Relaxed structures: SnS2

Sheets with different numbers of (0001) layers were taken from layered SnS2, stacked as in the bulk. Each sheet stands free in vacuum, and its atoms and in-plane lattice relaxed.

SnS2 (P-3m1), relaxed in PBEsol+D3 (SIESTA):
{"group": "P-3m1", "cell": {"a": 3.676, "c": 5.568}, "sites": [["S", "2d", "1/3", "2/3", 0.7331], ["Sn", "1a", 0, 0, 0]]}

A sheet of SnS2 (P-3m1), 1 layer, relaxed in r2SCAN+rVV10 (VASP):
3
Lattice="3.6548 0 0 -1.8274 3.1651 0 0 0 15.9664" pbc="T T F"
S 1.827 1.055 6.516
Sn 0 0 7.983
S 0 2.11 9.45

A sheet of SnS2 (P-3m1), 1 layer, relaxed in PBEsol+D3 (SIESTA):
3
Lattice="3.656 0 0 -1.828 3.1662 0 0 0 15.9664" pbc="T T F"
S 1.828 1.055 6.487
Sn 0 0 7.983
S 0 2.111 9.479

A sheet of SnS2 (P-3m1), 2 layers, relaxed in r2SCAN+rVV10 (VASP):
6
Lattice="3.6573 0 0 -1.8287 3.1673 0 0 0 21.8288" pbc="T T F"
S 1.829 1.056 6.454
Sn 0 0 7.921
S 0 2.112 9.387
S 1.829 1.056 12.442
Sn 0 0 13.908
S 0 2.112 15.375

A sheet of SnS2 (P-3m1), 2 layers, relaxed in PBEsol+D3 (SIESTA):
6
Lattice="3.6666 0 0 -1.8333 3.1754 0 0 0 21.8288" pbc="T T F"
S 1.833 1.058 6.644
Sn 0 0 8.135
S 0 2.117 9.626
S 1.833 1.058 12.203
Sn 0 0 13.693
S 0 2.117 15.185

A sheet of SnS2 (P-3m1), 3 layers, relaxed in r2SCAN+D3(BJ) (VASP):
9
Lattice="3.6572 0 0 -1.8286 3.1672 0 0 0 27.6912" pbc="T T F"
S 1.829 1.056 6.41
Sn 0 0 7.875
S 0 2.111 9.338
S 1.829 1.056 12.383
Sn 0 0 13.846
S 0 2.111 15.309
S 1.829 1.056 18.353
Sn 0 0 19.817
S 0 2.111 21.281

A sheet of SnS2 (P-3m1), 3 layers, relaxed in rev-vdW-DF2 (VASP):
9
Lattice="3.6833 0 0 -1.8417 3.1898 0 0 0 27.6912" pbc="T T F"
S 1.842 1.063 6.496
Sn 0 0 7.979
S 0 2.127 9.464
S 1.842 1.063 12.361
Sn 0 0 13.846
S 0 2.127 15.33
S 1.842 1.063 18.228
Sn 0 0 19.712
S 0 2.127 21.195

A sheet of SnS2 (P-3m1), 3 layers, relaxed in r2SCAN+rVV10 (VASP):
9
Lattice="3.6585 0 0 -1.8292 3.1683 0 0 0 27.6912" pbc="T T F"
S 1.829 1.056 6.402
Sn 0 0 7.868
S 0 2.112 9.334
S 1.829 1.056 12.379
Sn 0 0 13.846
S 0 2.112 15.312
S 1.829 1.056 18.357
Sn 0 0 19.823
S 0 2.112 21.289

A sheet of SnS2 (P-3m1), 3 layers, relaxed in PBEsol+D3 (SIESTA):
9
Lattice="3.6696 0 0 -1.8348 3.178 0 0 0 27.6912" pbc="T T F"
S 1.835 1.059 6.788
Sn 0 0 8.279
S 0 2.119 9.769
S 1.835 1.059 12.357
Sn 0 0 13.846
S 0 2.119 15.334
S 1.835 1.059 17.922
Sn 0 0 19.412
S 0 2.119 20.903

A sheet of SnS2 (P-3m1), 5 layers, relaxed in r2SCAN+D3(BJ) (VASP):
15
Lattice="3.6577 0 0 -1.8288 3.1677 0 0 0 39.416" pbc="T T F"
S 1.829 1.056 6.314
Sn 0 0 7.778
S 0 2.112 9.242
S 1.829 1.056 12.286
Sn 0 0 13.749
S 0 2.112 15.212
S 1.829 1.056 18.245
Sn 0 0 19.708
S 0 2.112 21.171
S 1.829 1.056 24.204
Sn 0 0 25.667
S 0 2.112 27.13
S 1.829 1.056 30.174
Sn 0 0 31.638
S 0 2.112 33.102

A sheet of SnS2 (P-3m1), 5 layers, relaxed in rev-vdW-DF2 (VASP):
15
Lattice="3.6854 0 0 -1.8427 3.1917 0 0 0 39.416" pbc="T T F"
S 1.843 1.064 6.519
Sn 0 0 8.001
S 0 2.128 9.485
S 1.843 1.064 12.371
Sn 0 0 13.854
S 0 2.128 15.338
S 1.843 1.064 18.225
Sn 0 0 19.708
S 0 2.128 21.191
S 1.843 1.064 24.078
Sn 0 0 25.562
S 0 2.128 27.045
S 1.843 1.064 29.931
Sn 0 0 31.415
S 0 2.128 32.897

A sheet of SnS2 (P-3m1), 5 layers, relaxed in r2SCAN+rVV10 (VASP):
15
Lattice="3.6592 0 0 -1.8296 3.1689 0 0 0 39.416" pbc="T T F"
S 1.83 1.056 6.293
Sn 0 0 7.759
S 0 2.113 9.225
S 1.83 1.056 12.277
Sn 0 0 13.743
S 0 2.113 15.209
S 1.83 1.056 18.242
Sn 0 0 19.708
S 0 2.113 21.174
S 1.83 1.056 24.207
Sn 0 0 25.673
S 0 2.113 27.139
S 1.83 1.056 30.191
Sn 0 0 31.657
S 0 2.113 33.123
